Relaxed structures: GaAlAsSb

In GaAlAsSb, every As atom was replaced by N or P. Each began in the structure of GaAlAsSb, and the atoms and the lattice relaxed within its symmetry.

GaAlPSb (Pmm2), relaxed in r2SCAN (GPAW):
{"group": "Pmm2", "cell": {"a": 4.103, "b": 4.11, "c": 5.824}, "sites": [["Al", "1a", 0, 0, 0.9725], ["Ga", "1d", 0.5, 0.5, 0.5246], ["P", "1c", 0.5, 0, 0.7519], ["Sb", "1b", 0, 0.5, 0.251]]}
